Relaxed structures: BiSbSeTe2

One point defect at a time was put into a sheet of BiSbSeTe2: Sb vacancy; Te vacancy (next to 3 Sb). The perfect cell has 35 atoms. Its lattice was held, and the atoms relaxed.

A neutral Sb vacancy in a sheet of BiSbSeTe2, 35-atom cell, spin-polarized, relaxed in PBE (GPAW):
34
Lattice="-10.6916 3.7037 0 2.1383 -11.111 0 0 0 20.124" pbc="T T F"
Te -2.124 -8.67 6.494
Te -8.553 -4.938 6.463
Te -4.283 -4.935 6.463
Te 0.001 -4.946 6.463
Te -6.447 -1.233 6.494
Te -2.132 -1.23 6.463
Te -8.536 2.496 6.494
Bi -2.138 -3.704 8.203
Bi -8.538 -7.407 8.252
Bi -4.33 -7.397 8.339
Bi -0.007 -7.421 8.252
Bi -6.423 -3.691 8.252
Bi -8.535 -0.052 8.339
Bi -4.241 0.041 8.339
Se -6.415 1.235 10.076
Se -0.085 -9.875 10.16
Se -6.374 -6.247 10.16
Se -2.087 -6.162 10.165
Se -4.293 -2.519 10.165
Se -8.509 -2.396 10.16
Se -0.035 -2.43 10.165
Sb -2.066 -8.611 11.937
Sb -6.424 -1.313 11.937
Sb -8.616 2.516 11.937
Sb -0.007 -5.018 11.99
Sb -4.342 -4.892 11.99
Sb -2.066 -1.201 11.99
Te -4.356 -7.395 13.622
Te -0.102 -7.382 13.627
Te -2.138 -3.704 13.626
Te -6.342 -3.628 13.627
Te -8.524 -0.075 13.622
Te -4.226 0.063 13.622
Te -10.662 3.603 13.627

A neutral Te vacancy (next to 3 Sb) in a sheet of BiSbSeTe2, 35-atom cell, relaxed in PBE (GPAW):
34
Lattice="-10.6916 3.7037 0 2.1383 -11.111 0 0 0 20.124" pbc="T T F"
Te -2.163 -8.626 6.459
Te -0.001 -4.968 6.459
Te -8.528 -4.924 6.484
Te -4.25 -4.925 6.459
Te -6.415 -1.235 6.499
Te -2.163 -1.22 6.484
Te -8.554 2.441 6.484
Bi -4.275 -7.401 8.259
Bi -0.007 -7.409 8.259
Bi -6.379 -3.708 8.272
Bi -2.133 -3.708 8.259
Bi -8.575 -0.029 8.272
Bi -4.291 0.033 8.272
Bi 0 0 8.252
Se 0.005 -9.881 10.14
Se -6.421 -6.175 10.14
Se -2.138 -6.173 10.136
Se 0.001 -2.462 10.14
Se -8.545 -2.588 10.22
Se -4.178 -2.403 10.22
Se -6.522 1.287 10.22
Sb -8.546 -5.033 11.911
Sb -2.06 -1.18 11.911
Sb -8.639 2.51 11.911
Sb -2.145 -8.633 11.97
Sb -4.266 -4.937 11.97
Sb -0.005 -4.948 11.97
Sb -6.415 -1.235 11.984
Te -4.316 -7.42 13.628
Te 0.031 -7.435 13.628
Te -6.433 -3.737 13.63
Te -2.129 -3.663 13.628
Te -8.573 0.032 13.63
Te -4.239 0.001 13.63
